Relaxed structures: GaP

One point defect at a time was put into GaP: P-on-Ga antisite; Ga interstitial. The perfect cell has 28 atoms. Its lattice was held, and the atoms relaxed.

A neutral P-on-Ga antisite in GaP (R-3m), 28-atom cell, relaxed in PBE (VASP):
{"group": "R3", "cell": {"a": 10.273, "c": 19.298}, "sites": [["Ga", "3a", 0, 0, 0.4158], ["Ga", "9b", 0.0397, 0.8068, 0.9602], ["Ga", "9b", 0.0451, 0.8114, 0.0895], ["Ga", "9b", 0.1423, 0.4301, 0.4223], ["Ga", "9b", 0.1426, 0.4337, 0.2934], ["P", "3a", 0, 0, 0.2822], ["P", "3a", 0, 0, 0.8005], ["P", "3a", 0, 0, 0.9144], ["P", "9b", 0.0428, 0.809, 0.5792], ["P", "9b", 0.0466, 0.8089, 0.4635], ["P", "9b", 0.1332, 0.4144, 0.9178], ["P", "9b", 0.1415, 0.4279, 0.8032]]}

A neutral Ga interstitial in GaP (R-3m), 28-atom cell, relaxed in PBE (VASP):
{"group": "R3", "cell": {"a": 10.273, "c": 19.298}, "sites": [["Ga", "3a", 0, 0, 0.1849], ["Ga", "3a", 0, 0, 0.4361], ["Ga", "3a", 0, 0, 0.5638], ["Ga", "9b", 0.0493, 0.8051, 0.1001], ["Ga", "9b", 0.0537, 0.7927, 0.2319], ["Ga", "9b", 0.139, 0.4287, 0.5635], ["Ga", "9b", 0.1417, 0.4251, 0.4367], ["P", "3a", 0, 0, 0.0519], ["P", "3a", 0, 0, 0.9374], ["P", "9b", 0.0494, 0.8137, 0.7265], ["P", "9b", 0.0604, 0.8235, 0.6123], ["P", "9b", 0.1434, 0.4306, 0.057], ["P", "9b", 0.1456, 0.4302, 0.9415]]}
